Relaxed structures: Zr3MoN4

Hydrostatic pressure was applied to Zr3MoN4. The atoms and the lattice relaxed at each pressure.

Zr3MoN4 (Cmmm), at 3 GPa, relaxed in PBEsol:
{"group": "Cmmm", "cell": {"a": 6.275, "b": 8.942, "c": 3.182}, "sites": [["Mo", "2d", 0, 0, 0.5], ["N", "4g", 0.25, 0, 0], ["N", "4j", 0, 0.2518, 0.5], ["Zr", "2c", 0, 0.5, 0.5], ["Zr", "4e", 0.25, 0.25, 0]]}

Zr3MoN4 (Cmmm), at 6 GPa, relaxed in PBEsol:
{"group": "Cmmm", "cell": {"a": 6.254, "b": 8.913, "c": 3.172}, "sites": [["Mo", "2d", 0, 0, 0.5], ["N", "4g", 0.2497, 0, 0], ["N", "4j", 0, 0.2517, 0.5], ["Zr", "2c", 0, 0.5, 0.5], ["Zr", "4e", 0.25, 0.25, 0]]}

Zr3MoN4 (Cmmm), at 12 GPa, relaxed in PBEsol:
{"group": "Cmmm", "cell": {"a": 6.215, "b": 8.858, "c": 3.152}, "sites": [["Mo", "2d", 0, 0, 0.5], ["N", "4g", 0.2493, 0, 0], ["N", "4j", 0, 0.2514, 0.5], ["Zr", "2c", 0, 0.5, 0.5], ["Zr", "4e", 0.25, 0.25, 0]]}
